Relaxed structures: HgMg2S3

In HgMg2S3, every Mg atom was replaced by Be or Cd. Each began in the structure of HgMg2S3, and the atoms and the lattice relaxed within its symmetry.

HgCd2S3 (P63mc), held on the lattice of HgMg2S3, relaxed in PBE (VASP):
{"group": "P6_3mc", "cell": {"a": 4.102, "c": 20.034}, "sites": [["Cd", "2a", 0, 0, 0.499], ["Cd", "2b", "1/3", "2/3", 0.8333], ["Hg", "2b", "1/3", "2/3", 0.1672], ["S", "2a", 0, 0, 0.124], ["S", "2b", "1/3", "2/3", 0.2931], ["S", "2b", "1/3", "2/3", 0.9584]]}
